Orthorhombic YCoB4 from first principles

The starting structure is Materials Project mp-1207600.

Method
VASP relaxed the atoms and the lattice in PBE, with PBE PAW potentials (B, Co, Y_sv), a 520 eV cutoff, Gaussian smearing of 0.1 eV and 5×2×8 k-points along the computed cell's own vectors. The spins are collinear and spin–orbit coupling is left out, so no moment has an orbital part. An atom's moment is the part within a sphere round it, so the atoms' moments needn't add up to the cell's.

Computing times, on virtual CPUs of a shared server
Method | k-points | Work | Runs | Total CPU time
PBE (VASP) | 5×2×8 | 1 cell of 24 atoms, relaxed | 4 | 2.2 h
A total includes any relaxation, mostly from another method's geometry, and further runs for band edges, spin states, other properties or references, whose cells and meshes can differ.

The PBE formation energy is against the pure elements, each relaxed by the same method, and has no fitted corrections. In a test on known compounds, such values lay typically 0.05 eV per atom from measured enthalpies, and over 0.18 in one case of ten. It doesn't show whether the crystal is stable against other compounds.

Results
Property | Method and value
Net spin moment of the 24-atom cell | PBE gives 0.00 μB
Formation energy | PBE gives −0.595 eV/atom
Volume | PBE gives 9.47 Å³ per atom

In PBE the state given has no atom with a moment of 0.1 μB or more, and no gap or one of under 0.1 eV. Its spins started with sizes of 2.5 μB on Co. The crystal was first relaxed from a start with parallel spins, and two other patterns of signs were then tried at that geometry. Both ended with much the same moments as the first. An order that wasn't tried may lie lower. The relaxation kept the symmetry of the atoms and their starting spins. Any distortions of under 0.02 Å were then averaged out.

Structure
The crystal is orthorhombic (Pbam). Its 24-atom cell in fractional coordinates:
a, b, c = 5.892, 11.415, 3.379 Å; α, β, γ = 90°, 90°, 90°
B 0.1111 0.046 0
B 0.8889 0.954 0
B 0.3889 0.546 0
B 0.6111 0.454 0
B 0.139 0.4675 0
B 0.861 0.5325 0
B 0.361 0.9675 0
B 0.639 0.0325 0
B 0.0227 0.1907 0
B 0.9773 0.8093 0
B 0.4773 0.6907 0
B 0.5227 0.3093 0
B 0.2173 0.3156 0
B 0.7827 0.6844 0
B 0.2827 0.8156 0
B 0.7173 0.1844 0
Co 0.3652 0.4107 0.5
Co 0.6348 0.5893 0.5
Co 0.1348 0.9107 0.5
Co 0.8652 0.0893 0.5
Y 0.372 0.1499 0.5
Y 0.628 0.8501 0.5
Y 0.128 0.6499 0.5
Y 0.872 0.3501 0.5

Spin moments in μB, in the same order of atoms:
PBE: 0.00 0.00 0.00 0.00 0.00 0.00 0.00 0.00 0.00 0.00 0.00 0.00 0.00 0.00 0.00 0.00 0.00 0.00 0.00 0.00 0.00 0.00 0.00 0.00